Relaxed structures from a DFT study of Cl on S's site in CdS (P63mc)

They can include metastable forms and reference structures, such as a clean host or a free molecule. Learned potentials proposed many of the starting structures, and made any amorphous part.

A periodic cell (Cd24ClS23, charge +1), relaxed in r2SCAN+rVV10:
48
Lattice="8.2872 0 -6.7361 -4.1436 7.1769 -6.7361 4.1436 7.1769 6.7361" pbc="T T T"
Cd 1.899 8.274 -10.057
S 4.126 4.781 -7.567
S 2.068 8.36 -7.568
S 6.202 8.374 -7.566
Cd 6.188 5.972 -6.752
Cd 6.218 13.127 -6.753
Cd 2.054 5.959 -6.73
Cd 4.13 9.557 -6.739
Cd 8.286 9.557 -6.723
S 4.142 2.427 -4.219
Cl 8.29 2.397 -4.215
S -2.081 5.962 -4.218
S 2.066 5.998 -4.2
S 6.199 5.985 -4.219
S 0.021 9.598 -4.22
S 4.151 9.573 -4.217
S 8.288 9.556 -4.195
S 6.239 13.142 -4.22
Cd 2.083 1.201 -3.382
Cd 0.01 4.785 -3.38
Cd 4.128 4.811 -3.356
Cd 2.091 8.387 -3.369
Cd 6.21 8.38 -3.369
Cd 8.293 11.936 -3.354
Cd 0.04 11.977 -3.354
Cd 4.159 11.954 -3.374
Cd 8.294 4.99 -3.315
Cd -1.87 8.268 -3.312
S 2.088 1.173 -0.829
S -0.007 4.804 -0.828
S 4.144 4.784 -0.832
S 8.274 4.769 -0.83
S 10.321 8.349 -0.83
S 2.061 8.373 -0.837
S 6.196 8.363 -0.837
S -0.005 11.941 -0.831
S 4.142 11.946 -0.841
Cd -0.013 2.38 -0.255
Cd 4.146 2.401 -0.018
Cd 2.083 5.988 -0.019
Cd 6.205 5.983 0.006
Cd 4.131 9.559 0.001
Cd 8.252 9.569 -0.022
Cd 2.07 13.123 -0.021
S 2.107 5.973 2.52
S 6.241 5.989 2.537
S 4.149 9.57 2.544
Cd 2.077 8.37 3.355

A periodic cell (Cd24ClS23, charge -1), relaxed in r2SCAN+rVV10:
48
Lattice="8.2872 0 -6.7361 -4.1436 7.1769 -6.7361 4.1436 7.1769 6.7361" pbc="T T T"
Cd 4.269 4.883 -10.131
Cd 1.852 8.156 -10.039
Cd 5.841 9.238 -9.994
S 4.183 4.834 -7.564
S 2.128 8.437 -7.567
S 6.207 8.359 -7.546
Cd 2.094 6.019 -6.761
Cd 8.236 9.631 -6.769
Cd 6.265 5.999 -6.669
Cd 4.216 9.67 -6.701
Cd -2.091 6.063 -6.566
Cd 6.249 13.243 -6.638
Cl 8.011 1.142 -4.943
S 4.175 2.4 -4.272
S 2.137 5.928 -4.218
S 4.134 9.421 -4.167
S -0.014 9.581 -4.196
S 8.232 9.653 -4.227
S 6.45 5.834 -4.141
S -2.008 6.218 -4.067
S 6.116 12.94 -4.1
Cd 4.267 4.806 -3.423
Cd -0.036 4.857 -3.426
Cd 1.996 8.308 -3.371
Cd 6.268 8.256 -3.4
Cd 8.525 4.36 -3.316
Cd 4.036 11.786 -3.31
S 10.273 8.362 -1.024
S 2.167 1.216 -0.902
S 0.045 4.825 -0.861
S 4.186 4.821 -0.882
S 6.184 8.413 -0.852
S 2.049 8.423 -0.831
S 0.018 12.043 -0.808
S 4.107 12.025 -0.776
S 8.307 4.887 -0.724
Cd -0.018 2.392 -0.451
Cd 8.291 9.602 -0.087
Cd 4.179 2.459 0.025
Cd 2.132 6.016 -0.021
Cd 6.225 6.035 0.025
Cd 4.129 9.621 -0.003
S 2.096 6.019 2.484
S 4.17 9.61 2.54
S 6.219 5.965 2.56
Cd 2.017 8.399 3.182
Cd 6.246 8.372 3.306
Cd 4.115 4.813 3.371

A periodic cell (Cd48ClS47, charge +1), relaxed in r2SCAN+rVV10:
96
Lattice="0 0 13.4722 12.4308 7.1769 0 0 14.3539 0" pbc="T T T"
Cl 0.005 2.396 2.52
S 4.155 2.426 2.503
S 2.104 5.971 2.505
S 6.243 5.998 2.518
S 0.009 9.552 2.518
S 4.15 9.572 2.512
S 8.291 9.606 2.504
S 2.056 13.143 2.504
S 6.201 13.174 2.519
S 10.34 13.153 2.504
S 8.296 16.751 2.512
S 10.39 20.319 2.503
Cd 4.188 4.811 3.383
Cd 0.006 4.992 3.419
Cd 10.189 8.275 3.416
Cd 2.09 8.378 3.358
Cd 6.215 8.388 3.356
Cd 0.008 11.925 3.383
Cd 4.148 11.951 3.357
Cd 8.259 11.991 3.382
Cd 2.267 15.447 3.423
Cd 6.233 15.563 3.357
Cd 10.356 15.561 3.358
Cd 8.297 19.132 3.356
S 2.06 1.202 5.908
S 4.141 4.784 5.906
S 8.287 4.785 5.888
S 2.07 8.364 5.889
S 6.218 8.373 5.887
S 10.363 8.373 5.906
S 12.426 11.947 5.907
S 0.001 11.958 5.906
S 4.139 11.963 5.888
S 8.285 11.962 5.905
S 10.359 15.546 5.89
S 6.207 15.55 5.889
Cd 4.154 2.398 6.743
Cd 2.078 5.984 6.741
Cd 6.219 5.984 6.727
Cd 0.001 9.56 6.728
Cd 4.142 9.567 6.721
Cd 8.272 9.575 6.739
Cd 2.073 13.143 6.74
Cd 6.208 13.16 6.728
Cd 10.345 13.167 6.742
Cd 8.284 16.745 6.722
Cd 10.356 20.314 6.74
Cd 12.423 9.565 6.762
S 4.142 2.392 9.271
S 2.07 5.977 9.27
S 6.219 5.982 9.258
S 0.001 9.562 9.259
S 4.142 9.567 9.254
S 8.285 9.57 9.268
S 12.427 9.566 9.297
S 2.071 13.155 9.269
S 6.21 13.159 9.259
S 10.357 13.157 9.27
S 8.287 16.745 9.255
S 10.36 20.329 9.269
Cd 4.151 4.788 10.079
Cd 2.074 8.375 10.082
Cd 6.209 8.372 10.081
Cd 10.339 8.36 10.089
Cd 0.001 11.949 10.08
Cd 4.147 11.955 10.082
Cd 8.278 11.966 10.079
Cd 12.429 11.977 10.091
Cd 2.085 15.539 10.091
Cd 6.22 15.549 10.082
Cd 10.357 15.555 10.082
Cd 8.282 19.132 10.082
S 4.149 4.788 12.617
S 8.277 4.779 12.62
S 2.071 8.376 12.62
S 6.206 8.368 12.619
S 10.331 8.357 12.648
S 0 11.95 12.619
S 4.15 11.956 12.62
S 8.278 11.968 12.618
S 12.429 11.984 12.649
S 2.09 15.537 12.649
S 6.219 15.546 12.62
S 10.358 15.558 12.62
Cd 12.425 9.565 13.221
Cd 2.097 5.996 13.434
Cd 4.141 9.567 13.448
Cd 8.252 9.586 13.432
Cd 2.074 13.122 13.432
Cd 10.331 13.178 13.433
Cd 8.285 16.744 13.448
Cd 4.171 16.76 13.43
Cd 10.355 20.296 13.431
Cd 6.218 5.983 13.451
Cd 0 9.56 13.452
Cd 6.209 13.161 13.452

A periodic cell (Cd24ClS23, charge +1), relaxed in HSE06:
48
Lattice="8.2872 0 -6.7361 -4.1436 7.1769 -6.7361 4.1436 7.1769 6.7361" pbc="T T T"
Cd 1.899 8.274 -10.057
S 4.126 4.781 -7.567
S 2.068 8.36 -7.568
S 6.202 8.374 -7.566
Cd 6.188 5.972 -6.752
Cd 6.218 13.127 -6.753
Cd 2.054 5.959 -6.73
Cd 4.13 9.557 -6.739
Cd 8.286 9.557 -6.723
S 4.142 2.427 -4.219
Cl 8.29 2.397 -4.215
S -2.081 5.962 -4.218
S 2.066 5.998 -4.2
S 6.199 5.985 -4.219
S 0.021 9.598 -4.22
S 4.151 9.573 -4.217
S 8.288 9.556 -4.195
S 6.239 13.142 -4.22
Cd 2.083 1.201 -3.382
Cd 0.01 4.785 -3.38
Cd 4.128 4.811 -3.356
Cd 2.091 8.387 -3.369
Cd 6.21 8.38 -3.369
Cd 8.293 11.936 -3.354
Cd 0.04 11.977 -3.354
Cd 4.159 11.954 -3.374
Cd 8.294 4.99 -3.315
Cd -1.87 8.268 -3.312
S 2.088 1.173 -0.829
S -0.007 4.804 -0.828
S 4.144 4.784 -0.832
S 8.274 4.769 -0.83
S 10.321 8.349 -0.83
S 2.061 8.373 -0.837
S 6.196 8.363 -0.837
S -0.005 11.941 -0.831
S 4.142 11.946 -0.841
Cd -0.013 2.38 -0.255
Cd 4.146 2.401 -0.018
Cd 2.083 5.988 -0.019
Cd 6.205 5.983 0.006
Cd 4.131 9.559 0.001
Cd 8.252 9.569 -0.022
Cd 2.07 13.123 -0.021
S 2.107 5.973 2.52
S 6.241 5.989 2.537
S 4.149 9.57 2.544
Cd 2.077 8.37 3.355

A periodic cell (Cd24ClS23, net moment 1 μB), relaxed in HSE06:
48
Lattice="8.2872 0 -6.7361 -4.1436 7.1769 -6.7361 4.1436 7.1769 6.7361" pbc="T T T"
Cd 1.901 8.266 -10.054
S 4.116 4.768 -7.569
S 2.057 8.346 -7.564
S 6.197 8.364 -7.568
Cd 6.174 5.965 -6.75
Cd 6.203 13.116 -6.757
Cd 2.045 5.948 -6.724
Cd 4.121 9.545 -6.741
Cd 8.278 9.553 -6.724
S 4.144 2.418 -4.219
Cl 8.288 2.384 -4.211
S -2.08 5.961 -4.219
S 2.065 5.989 -4.196
S 6.197 5.978 -4.22
S 0.02 9.601 -4.218
S 4.146 9.564 -4.216
S 8.289 9.551 -4.197
S 6.241 13.134 -4.225
Cd 2.08 1.205 -3.38
Cd 0.004 4.783 -3.374
Cd 4.131 4.801 -3.355
Cd 2.083 8.38 -3.371
Cd 6.21 8.375 -3.374
Cd 4.165 11.942 -3.376
Cd 8.297 11.935 -3.356
Cd 0.046 11.983 -3.355
Cd 8.299 4.982 -3.325
Cd -1.885 8.276 -3.318
S 2.077 1.169 -0.829
S -0.019 4.794 -0.825
S 4.138 4.774 -0.832
S 8.262 4.756 -0.835
S 10.314 8.339 -0.829
S 2.051 8.366 -0.84
S 6.186 8.351 -0.842
S -0.012 11.937 -0.832
S 4.133 11.936 -0.844
Cd -0.022 2.372 -0.23
Cd 4.137 2.389 -0.013
Cd 2.075 5.979 -0.026
Cd 6.197 5.974 0.011
Cd 4.122 9.55 0.001
Cd 8.242 9.555 -0.019
Cd 2.064 13.119 -0.021
S 2.113 5.971 2.513
S 6.249 5.989 2.539
S 4.146 9.567 2.542
Cd 2.078 8.365 3.358

A periodic cell (Cd24ClS23, charge -1), relaxed in HSE06:
48
Lattice="8.2872 0 -6.7361 -4.1436 7.1769 -6.7361 4.1436 7.1769 6.7361" pbc="T T T"
Cd 4.252 4.884 -10.122
Cd 1.855 8.161 -10.043
Cd 5.86 9.228 -9.992
S 4.178 4.825 -7.556
S 2.111 8.419 -7.573
S 6.205 8.371 -7.525
Cd 2.088 6.008 -6.76
Cd 8.241 9.628 -6.763
Cd 6.26 5.996 -6.679
Cd 4.201 9.657 -6.694
Cd -2.095 6.061 -6.588
Cl 8.005 1.146 -4.95
S 4.176 2.394 -4.271
S 6.436 5.849 -4.152
S 2.141 5.942 -4.217
S 4.138 9.448 -4.16
S 0.007 9.605 -4.197
S 8.252 9.651 -4.224
S -2.021 6.179 -4.093
S 6.118 12.966 -4.113
Cd 4.264 4.799 -3.415
Cd -0.028 4.861 -3.424
Cd 2.005 8.321 -3.369
Cd 6.275 8.275 -3.395
Cd 8.542 4.399 -3.3
Cd 4.048 11.808 -3.308
S 10.268 8.36 -1.016
S 2.163 1.214 -0.917
S 0.035 4.807 -0.857
S 4.179 4.817 -0.875
S 2.048 8.414 -0.828
S 6.185 8.405 -0.841
S 0.014 12.038 -0.805
S 4.106 12.017 -0.776
S 8.298 4.87 -0.698
Cd -0.021 2.373 -0.462
Cd 8.288 9.595 -0.085
Cd 4.174 2.452 0.024
Cd 2.121 6.005 -0.025
Cd 6.221 6.023 0.027
Cd 4.127 9.614 -0.006
Cd 10.382 6.057 0.086
S 2.119 6.036 2.47
S 4.172 9.615 2.535
S 6.226 5.97 2.557
Cd 2.029 8.4 3.19
Cd 6.246 8.372 3.297
Cd 4.126 4.828 3.375

A periodic cell (Cd24ClS23, charge +1), relaxed in DD-RSH-CAM:
48
Lattice="8.2872 0 -6.7361 -4.1436 7.1769 -6.7361 4.1436 7.1769 6.7361" pbc="T T T"
Cd 1.899 8.274 -10.057
S 4.126 4.781 -7.567
S 2.068 8.36 -7.568
S 6.202 8.374 -7.566
Cd 6.188 5.972 -6.752
Cd 6.218 13.127 -6.753
Cd 2.054 5.959 -6.73
Cd 4.13 9.557 -6.739
Cd 8.286 9.557 -6.723
S 4.142 2.427 -4.219
Cl 8.29 2.397 -4.215
S -2.081 5.962 -4.218
S 2.066 5.998 -4.2
S 6.199 5.985 -4.219
S 0.021 9.598 -4.22
S 4.151 9.573 -4.217
S 8.288 9.556 -4.195
S 6.239 13.142 -4.22
Cd 2.083 1.201 -3.382
Cd 0.01 4.785 -3.38
Cd 4.128 4.811 -3.356
Cd 2.091 8.387 -3.369
Cd 6.21 8.38 -3.369
Cd 8.293 11.936 -3.354
Cd 0.04 11.977 -3.354
Cd 4.159 11.954 -3.374
Cd 8.294 4.99 -3.315
Cd -1.87 8.268 -3.312
S 2.088 1.173 -0.829
S -0.007 4.804 -0.828
S 4.144 4.784 -0.832
S 8.274 4.769 -0.83
S 10.321 8.349 -0.83
S 2.061 8.373 -0.837
S 6.196 8.363 -0.837
S -0.005 11.941 -0.831
S 4.142 11.946 -0.841
Cd -0.013 2.38 -0.255
Cd 4.146 2.401 -0.018
Cd 2.083 5.988 -0.019
Cd 6.205 5.983 0.006
Cd 4.131 9.559 0.001
Cd 8.252 9.569 -0.022
Cd 2.07 13.123 -0.021
S 2.107 5.973 2.52
S 6.241 5.989 2.537
S 4.149 9.57 2.544
Cd 2.077 8.37 3.355

A periodic cell (Cd24ClS23, charge -1), relaxed in DD-RSH-CAM:
48
Lattice="8.2872 0 -6.7361 -4.1436 7.1769 -6.7361 4.1436 7.1769 6.7361" pbc="T T T"
Cd 4.252 4.889 -10.121
Cd 1.867 8.165 -10.047
Cd 5.859 9.203 -10.001
S 4.178 4.826 -7.556
S 2.113 8.421 -7.573
S 6.206 8.368 -7.527
Cd 2.088 6.009 -6.761
Cd 8.24 9.628 -6.763
Cd 6.26 5.994 -6.68
Cd 4.202 9.659 -6.695
Cd -2.097 6.066 -6.585
Cl 8.008 1.135 -4.957
S 4.18 2.393 -4.272
S 2.142 5.941 -4.218
S 6.436 5.851 -4.153
S 4.137 9.444 -4.16
S 0.004 9.602 -4.194
S 8.251 9.657 -4.224
S -2.019 6.186 -4.089
S 6.116 12.965 -4.109
Cd 4.265 4.798 -3.416
Cd -0.027 4.865 -3.423
Cd 2.004 8.319 -3.368
Cd 6.276 8.276 -3.395
Cd 8.536 4.402 -3.3
Cd 4.046 11.805 -3.307
S 10.267 8.362 -1.019
S 2.165 1.216 -0.918
S 0.035 4.805 -0.856
S 4.178 4.816 -0.875
S 2.048 8.414 -0.826
S 6.183 8.406 -0.841
S 0.014 12.039 -0.804
S 4.102 12.019 -0.773
S 8.302 4.875 -0.698
Cd -0.021 2.369 -0.458
Cd 8.287 9.595 -0.086
Cd 4.175 2.452 0.024
Cd 2.119 6.004 -0.026
Cd 6.221 6.024 0.026
Cd 4.127 9.616 -0.004
Cd 10.385 6.062 0.091
S 2.114 6.034 2.47
S 4.171 9.617 2.54
S 6.225 5.97 2.557
Cd 2.027 8.401 3.188
Cd 6.247 8.374 3.296
Cd 4.124 4.827 3.375

A periodic cell (Cd24ClS23, net moment 1 μB), relaxed in DD-RSH-CAM:
48
Lattice="8.2872 0 -6.7361 -4.1436 7.1769 -6.7361 4.1436 7.1769 6.7361" pbc="T T T"
Cd 1.901 8.266 -10.054
S 4.116 4.768 -7.569
S 2.057 8.346 -7.564
S 6.197 8.364 -7.568
Cd 6.174 5.965 -6.75
Cd 6.203 13.116 -6.757
Cd 2.045 5.948 -6.724
Cd 4.121 9.545 -6.741
Cd 8.278 9.553 -6.724
S 4.144 2.418 -4.219
Cl 8.288 2.384 -4.211
S -2.08 5.961 -4.219
S 2.065 5.989 -4.196
S 6.197 5.978 -4.22
S 0.02 9.601 -4.218
S 4.146 9.564 -4.216
S 8.289 9.551 -4.197
S 6.241 13.134 -4.225
Cd 2.08 1.205 -3.38
Cd 0.004 4.783 -3.374
Cd 4.131 4.801 -3.355
Cd 2.083 8.38 -3.371
Cd 6.21 8.375 -3.374
Cd 4.165 11.942 -3.376
Cd 8.297 11.935 -3.356
Cd 0.046 11.983 -3.355
Cd 8.299 4.982 -3.325
Cd -1.885 8.276 -3.318
S 2.077 1.169 -0.829
S -0.019 4.794 -0.825
S 4.138 4.774 -0.832
S 8.262 4.756 -0.835
S 10.314 8.339 -0.829
S 2.051 8.366 -0.84
S 6.186 8.351 -0.842
S -0.012 11.937 -0.832
S 4.133 11.936 -0.844
Cd -0.022 2.372 -0.23
Cd 4.137 2.389 -0.013
Cd 2.075 5.979 -0.026
Cd 6.197 5.974 0.011
Cd 4.122 9.55 0.001
Cd 8.242 9.555 -0.019
Cd 2.064 13.119 -0.021
S 2.113 5.971 2.513
S 6.249 5.989 2.539
S 4.146 9.567 2.542
Cd 2.078 8.365 3.358
